Relaxed structures: La2CoMnO6

Films of La2CoMnO6 with (11-20) faces were cut to different thicknesses. Each has the bulk's composition, and bare surfaces. The in-plane lattice was held at the bulk's, and all atoms relaxed.

La2CoMnO6 (R-3), spin-polarized, relaxed in r2SCAN:
{"group": "R-3", "cell": {"a": 5.52, "c": 13.192}, "sites": [["Co", "3a", 0, 0, 0], ["La", "6c", 0, 0, 0.2497], ["Mn", "3b", 0, 0, 0.5], ["O", "18f", 0.0117, 0.4485, 0.2485]]}

The (11-20) surface of La2CoMnO6 (R-3), 5.5 Å film, spin-polarized, relaxed in r2SCAN:
20
Lattice="5.4303 -0.0053 0 -0.1726 7.7412 0 0 0 18.2335" pbc="T T F"
O 0.974 3.865 6.8
O 4.258 7.727 6.781
Mn 2.869 0.003 7.733
O 2.734 1.949 7.797
La -0.037 1.953 7.783
Co 2.501 3.878 7.759
La -0.108 5.816 7.758
O 2.533 5.801 7.845
O 1.197 0.043 8.66
O 4.148 3.905 8.709
O 3.738 7.698 9.525
O 1.432 3.825 9.573
O 5.325 1.914 10.436
O -0.077 5.808 10.388
La 2.666 1.915 10.451
Mn 5.19 3.859 10.5
La 2.564 5.793 10.475
Co -0.045 7.731 10.475
O 1.655 0.003 11.434
O 3.629 3.877 11.453

The (11-20) surface of La2CoMnO6 (R-3), 5.5 Å film, spin-polarized, relaxed in PBEsol:
20
Lattice="5.385 0 0 -0.1636 7.6714 0 0 0 18.2335" pbc="T T F"
O 0.945 3.839 6.802
O 4.257 7.66 6.813
Mn 2.865 0.003 7.764
La -0.018 1.931 7.807
O 2.687 1.911 7.802
Co 2.47 3.835 7.775
La -0.088 5.759 7.787
O 2.523 5.768 7.865
O 1.202 0.037 8.728
O 4.099 3.852 8.714
O 1.408 3.799 9.505
O 3.733 7.655 9.52
La 2.629 1.905 10.426
O 5.309 1.924 10.432
O -0.076 5.739 10.369
La 2.535 5.748 10.446
Co 0.141 0 10.458
Mn 5.131 3.833 10.47
O 3.575 3.847 11.42
O 1.502 7.668 11.431

The (11-20) surface of La2CoMnO6 (R-3), 8.2 Å film, spin-polarized, relaxed in r2SCAN:
30
Lattice="5.4303 -0.0053 0 -0.1726 7.7412 0 0 0 20.9666" pbc="T T F"
O 0.822 3.89 6.739
O 4.24 7.714 6.811
O 2.752 1.884 7.707
La -0.02 1.981 7.732
Co 2.491 3.864 7.688
Mn 2.914 0.006 7.828
La -0.105 5.77 7.754
O 2.598 5.859 7.834
O 1.192 0.049 8.724
O 4.238 3.838 8.897
O 3.79 0.02 9.42
O 1.475 3.818 9.455
O -0.091 5.768 10.416
Co 0 0 10.483
La 2.675 1.985 10.476
Mn -0.086 3.871 10.483
La 2.582 5.75 10.49
O 5.349 1.968 10.55
O 3.782 3.918 11.512
O 1.468 7.716 11.547
O 1.02 3.898 12.07
O 4.066 7.687 12.242
O 2.66 1.877 13.133
Mn 2.344 7.73 13.139
La 5.363 1.966 13.213
La 5.278 5.755 13.234
Co 2.767 3.872 13.279
O 2.506 5.852 13.26
O 1.018 0.021 14.156
O 4.435 3.846 14.228

The (11-20) surface of La2CoMnO6 (R-3), 8.2 Å film, spin-polarized, relaxed in PBEsol:
30
Lattice="5.385 0 0 -0.1636 7.6714 0 0 0 20.9666" pbc="T T F"
O 0.891 3.852 6.795
O 4.257 7.651 6.837
O 2.71 1.891 7.734
Mn 2.903 0.004 7.833
La 0.007 1.942 7.793
Co 2.493 3.823 7.758
La -0.078 5.725 7.806
O 2.596 5.778 7.855
O 1.206 0.034 8.787
O 4.191 3.796 8.887
O 3.798 0.033 9.434
O 1.479 3.799 9.454
O -0.111 5.726 10.422
Co 0 0 10.483
La 2.651 1.938 10.479
O 5.332 1.945 10.545
Mn -0.082 3.836 10.483
La 2.57 5.733 10.488
O 3.742 3.873 11.513
O 1.423 7.638 11.532
O 1.031 3.876 12.079
O 4.016 7.638 12.18
O 2.625 1.893 13.111
Mn 2.318 7.668 13.134
La 5.299 1.947 13.161
Co 2.728 3.849 13.208
La 5.214 5.73 13.173
O 2.511 5.781 13.233
O 0.965 0.02 14.13
O 4.33 3.819 14.172

The (11-20) surface of La2CoMnO6 (R-3), 10.9 Å film, spin-polarized, relaxed in r2SCAN:
40
Lattice="5.4303 -0.0053 0 -0.1726 7.7412 0 0 0 23.6997" pbc="T T F"
O 0.808 3.9 6.751
O 4.247 7.72 6.794
O 2.787 1.906 7.708
La -0.039 2.004 7.743
Co 2.479 3.879 7.699
Mn 2.917 0.023 7.806
La -0.109 5.792 7.755
O 2.562 5.875 7.825
O 1.212 0.094 8.73
O 4.212 3.888 8.916
O 3.825 0.005 9.384
O 1.462 3.788 9.477
O -0.031 5.769 10.4
Co 0.045 0.011 10.457
La 2.684 1.964 10.471
O 5.279 1.982 10.547
Mn 5.323 3.876 10.495
La 2.584 5.782 10.464
O 1.677 -0.002 11.61
O 3.759 3.974 11.572
O 0.952 3.869 12.09
O 4.128 7.63 12.127
O 2.78 1.88 13.153
La 5.375 1.899 13.229
Co 2.584 3.857 13.242
La -0.128 5.827 13.236
Mn 2.564 7.728 13.204
O 2.487 5.84 13.299
O 1.167 0.08 14.223
O 4.234 3.858 14.316
O 3.675 7.716 14.784
O 1.417 3.774 14.97
Mn 5.142 3.84 15.894
O -0.105 5.734 15.874
La 2.565 5.817 15.944
La 2.668 1.864 15.957
O 5.272 1.956 15.991
Co -0.022 7.73 16.001
O 3.639 3.884 16.906
O 1.648 7.709 16.949

The (11-20) surface of La2CoMnO6 (R-3), 10.9 Å film, spin-polarized, relaxed in PBEsol:
40
Lattice="5.385 0 0 -0.1636 7.6714 0 0 0 23.6997" pbc="T T F"
O 0.761 3.864 6.832
O 4.183 7.655 6.855
Mn 2.811 0.017 7.837
O 2.681 1.915 7.775
La 5.276 1.955 7.845
Co 2.375 3.832 7.77
O 2.493 5.794 7.901
La 5.212 5.758 7.853
O 1.128 0.098 8.885
O 4.097 3.833 8.989
O 3.828 0.023 9.478
O 1.387 3.768 9.479
O -0.075 5.754 10.415
Co 0.012 0.006 10.512
La 2.632 1.933 10.479
Mn 5.256 3.841 10.542
La 2.543 5.751 10.472
O 5.246 1.931 10.596
O 3.662 3.937 11.61
O 1.477 7.65 11.605
O 0.97 3.857 12.095
O 4.17 7.57 12.089
O 2.75 1.905 13.104
La -0.021 1.903 13.221
Co 2.598 3.83 13.188
La -0.096 5.756 13.228
Mn 2.576 7.666 13.157
O 2.522 5.753 13.284
O 1.224 0.068 14.22
O 4.168 3.813 14.222
O 3.899 0.003 14.711
O 1.483 3.738 14.815
O -0.046 5.714 15.798
La 2.62 5.749 15.846
Co 0.236 0.004 15.93
La 2.719 1.881 15.855
O 5.315 1.921 15.924
Mn 5.185 3.819 15.863
O 3.65 3.852 16.845
O 1.686 7.643 16.868
